Relaxed structures: Ge2SbSe3

One point defect at a time was put into Ge2SbSe3: Ge vacancy (3-fold site); Se vacancy (next to 3 Ge); Sb interstitial. The perfect cell has 36 atoms. Its lattice was held, and the atoms relaxed.

Ge2SbSe3 (P-1), relaxed in r2SCAN+rVV10:
{"group": "P-1", "cell": {"a": 3.717, "b": 7.885, "c": 10.598, "alpha": 90.05, "beta": 90.0, "gamma": 90.0}, "sites": [["Ge", "2i", 0.2498, 0.3586, 0.5411], ["Ge", "2i", 0.2498, 0.9996, 0.8591], ["Sb", "2i", 0.2505, 0.2546, 0.2841], ["Se", "2i", 0.2493, 0.5227, 0.7718], ["Se", "2i", 0.2503, 0.8327, 0.4081], ["Se", "2i", 0.2504, 0.8129, 0.053]]}

A neutral Ge vacancy (3-fold site) in Ge2SbSe3 (P-1), 36-atom cell, relaxed in r2SCAN+rVV10:
35
Lattice="-7.8844 3.7167 -0.0527 7.8844 7.4333 0.0527 0.0806 -3.7167 -10.5977" pbc="T T T"
Se -1.403 4.642 -9.954
Se -1.399 0.927 -9.898
Se 6.47 4.646 -9.815
Ge 0.044 2.716 -9.117
Ge 0.025 6.567 -9.103
Se -4.054 -0.922 -8.255
Se -3.976 2.785 -8.218
Se 3.814 2.786 -8.17
Sb -5.746 0.933 -7.634
Sb 2.122 0.933 -7.553
Sb 2.027 4.652 -7.625
Se -1.246 0.921 -6.295
Se -1.243 4.655 -6.286
Se 6.64 4.632 -6.173
Ge -2.761 2.781 -5.826
Ge 5.121 6.494 -5.758
Ge 5.123 2.79 -5.677
Ge -5.001 0.944 -4.897
Ge -4.983 4.626 -4.889
Ge 2.87 4.653 -4.931
Se 1.349 2.774 -4.527
Se -6.514 2.786 -4.386
Se 1.382 6.518 -4.348
Sb -1.882 2.794 -3.049
Sb -1.977 6.484 -3.01
Sb 5.9 6.511 -3.017
Se -3.733 0.957 -2.494
Se -3.734 4.606 -2.451
Se 4.159 4.651 -2.419
Ge -0.124 8.368 -1.433
Ge -0.092 4.527 -1.26
Ge -0.108 1.062 -1.238
Se 1.544 2.79 -0.764
Se 1.402 6.491 -0.629
Se 1.388 10.247 -0.617

A neutral Ge vacancy (3-fold site) in Ge2SbSe3 (P-1), 36-atom cell, relaxed in rVV10:
35
Lattice="-8.1962 3.8054 -0.219 8.1962 7.6107 0.219 -0.1404 -3.8054 -10.5199" pbc="T T T"
Se -1.63 4.755 -9.842
Se -1.564 0.917 -9.658
Se 6.594 4.772 -9.434
Ge -0.103 2.824 -9.003
Ge -0.125 6.69 -8.985
Se -4.363 -0.969 -8.445
Se -4.249 2.848 -8.43
Se 3.816 2.867 -8.241
Sb -6.053 0.966 -7.848
Sb 2.129 0.939 -7.602
Sb 2.045 4.741 -7.499
Se -1.352 0.951 -6.169
Se -1.357 4.768 -6.162
Ge -2.967 2.852 -5.855
Se 6.831 4.757 -5.932
Ge 5.225 2.864 -5.583
Ge 5.228 6.662 -5.649
Ge -5.386 0.968 -5.01
Ge 2.816 0.937 -4.787
Ge 2.859 4.765 -4.712
Se -6.969 2.85 -4.582
Se 1.24 2.853 -4.484
Se 1.247 6.673 -4.378
Sb -2.177 2.86 -3.017
Sb -2.23 6.642 -3.001
Sb 5.968 6.683 -2.824
Se -3.984 4.737 -2.361
Se 4.213 8.581 -2.166
Se 4.253 4.768 -2.081
Ge -0.109 8.566 -1.495
Ge -0.149 1.055 -1.252
Ge -0.142 4.64 -1.268
Se -6.75 2.875 -0.897
Se 1.564 2.844 -0.812
Se 1.447 6.637 -0.699

A neutral Se vacancy (next to 3 Ge) in Ge2SbSe3 (P-1), 36-atom cell, relaxed in r2SCAN+rVV10:
35
Lattice="-7.8844 3.7167 -0.0527 7.8844 7.4333 0.0527 0.0806 -3.7167 -10.5977" pbc="T T T"
Se -1.286 4.755 -10.067
Se -1.359 0.97 -9.985
Se 6.45 4.669 -9.85
Ge 0.409 6.666 -9.816
Ge 0.122 2.851 -9.094
Ge 0.077 -0.913 -9.033
Se -3.999 -0.898 -8.172
Se 3.813 2.809 -8.154
Se -4.086 2.787 -8.146
Sb -5.856 0.909 -7.63
Sb 2.077 4.701 -7.621
Sb 2.054 0.949 -7.515
Se -1.308 4.635 -6.354
Se -1.283 0.931 -6.249
Se 6.63 4.655 -6.123
Ge -2.792 2.795 -5.727
Ge 5.083 2.781 -5.745
Ge 5.089 6.505 -5.688
Ge -5.062 0.962 -4.868
Ge 2.837 4.639 -4.864
Ge -5.011 4.655 -4.837
Se -6.545 2.822 -4.311
Se 1.337 2.793 -4.304
Se 1.335 6.5 -4.296
Sb -1.973 2.744 -2.972
Sb -1.962 6.47 -3.041
Sb 5.804 6.517 -2.953
Se 4.107 4.606 -2.438
Se 4.061 8.385 -2.382
Se -3.714 4.611 -2.335
Ge -0.114 8.154 -1.6
Ge -0.038 0.819 -1.37
Ge 0.025 4.577 -1.442
Se 1.485 6.498 -0.586
Se 1.462 2.704 -0.501

A neutral Se vacancy (next to 3 Ge) in Ge2SbSe3 (P-1), 36-atom cell, relaxed in rVV10:
35
Lattice="-8.1962 3.8054 -0.219 8.1962 7.6107 0.219 -0.1404 -3.8054 -10.5199" pbc="T T T"
Se -1.499 4.897 -9.985
Se -1.599 1.013 -9.853
Ge 0.239 6.844 -9.787
Se 6.532 4.778 -9.513
Ge -0.071 2.946 -8.987
Ge -0.122 -0.905 -8.886
Se -4.368 2.871 -8.359
Se -4.287 -0.909 -8.35
Se 3.829 2.865 -8.208
Sb -6.124 0.938 -7.74
Sb 2.105 4.813 -7.594
Sb 2.093 0.975 -7.437
Se -1.396 4.736 -6.279
Se -1.384 0.941 -6.117
Ge -2.988 2.86 -5.812
Se 6.835 4.767 -5.819
Ge 5.207 2.842 -5.652
Ge 5.215 6.654 -5.506
Ge -5.406 0.979 -4.909
Ge 2.787 4.746 -4.769
Ge -5.364 4.762 -4.844
Se -6.974 2.878 -4.436
Se 1.188 6.658 -4.387
Se 1.197 2.855 -4.345
Sb -2.212 2.787 -2.974
Sb -2.247 6.636 -3.037
Sb 5.836 6.651 -2.708
Se -3.911 4.697 -2.172
Se 4.138 4.694 -2.147
Se 4.121 8.592 -2.093
Ge -0.148 8.299 -1.709
Ge 0.028 4.67 -1.488
Ge -0.116 0.916 -1.428
Se 1.524 6.649 -0.662
Se 1.501 2.745 -0.543

A neutral Sb interstitial in Ge2SbSe3 (P-1), 36-atom cell, relaxed in r2SCAN+rVV10:
37
Lattice="-7.8844 3.7167 -0.0527 7.8844 7.4333 0.0527 0.0806 -3.7167 -10.5977" pbc="T T T"
Se -1.383 0.898 -10.034
Se -1.359 -2.731 -9.945
Se -1.385 4.618 -9.932
Ge 0.232 -0.789 -9.089
Ge 0.197 2.597 -9.05
Ge 0.121 6.52 -8.997
Se -4.043 -0.938 -8.313
Se -4.065 2.816 -8.259
Se 3.836 2.769 -8.036
Sb -5.818 0.947 -7.7
Sb 2.031 4.648 -7.637
Sb 2 0.9 -7.484
Se -1.298 0.927 -6.351
Se -1.265 4.655 -6.268
Se 6.604 4.66 -6.225
Ge 5.004 6.503 -5.919
Ge -2.802 2.803 -5.774
Ge -2.75 6.508 -5.624
Ge -5.056 0.939 -4.998
Ge 2.807 4.646 -4.958
Ge -4.952 4.653 -4.76
Se 1.328 6.519 -4.365
Se -6.511 2.795 -4.303
Se 1.335 2.778 -4.319
Sb -1.95 2.801 -3.013
Sb 6.06 6.505 -3.038
Sb -1.945 6.493 -2.915
Se -3.77 0.923 -2.574
Se 4.106 4.672 -2.497
Se -3.74 4.635 -2.357
Ge -0.07 4.601 -1.538
Ge -0.023 0.92 -1.436
Ge -0.053 8.407 -1.422
Se 1.475 2.782 -0.611
Se 1.392 6.508 -0.608
Se 1.459 10.219 -0.484
Sb 4.692 6.483 -0.365

A neutral Sb interstitial in Ge2SbSe3 (P-1), 36-atom cell, relaxed in rVV10:
37
Lattice="-8.1962 3.8054 -0.219 8.1962 7.6107 0.219 -0.1404 -3.8054 -10.5199" pbc="T T T"
Se -1.597 -2.813 -9.879
Se -1.618 0.928 -9.907
Se -1.622 4.749 -9.847
Ge 0.003 -0.828 -8.977
Ge -0.015 2.673 -8.902
Ge -0.094 6.68 -8.903
Se -4.329 -0.972 -8.547
Se -4.386 2.907 -8.457
Sb -6.083 0.96 -7.852
Se 3.829 2.827 -7.852
Sb 2.028 4.794 -7.57
Sb 1.974 0.892 -7.358
Se -1.409 0.94 -6.213
Se -1.343 4.77 -6.144
Se 6.81 4.768 -5.972
Ge -2.986 2.888 -5.797
Ge 5.109 6.644 -5.844
Ge -2.905 6.656 -5.569
Ge -5.423 0.947 -5.07
Ge -5.326 4.768 -4.792
Ge 2.749 4.777 -4.84
Se -6.978 2.854 -4.529
Se 1.185 2.846 -4.376
Se 1.182 6.687 -4.344
Sb -2.194 2.884 -3.012
Sb 6.115 6.654 -3.013
Sb -2.186 6.637 -2.819
Se 4.176 4.789 -2.276
Se 4.204 8.543 -2.337
Se -3.978 4.736 -2.221
Ge -0.026 4.728 -1.573
Ge 0.001 0.931 -1.544
Ge -0.007 8.608 -1.514
Se 1.516 2.851 -0.647
Se 1.463 6.663 -0.598
Se 1.517 10.465 -0.557
Sb 4.862 6.627 -0.155
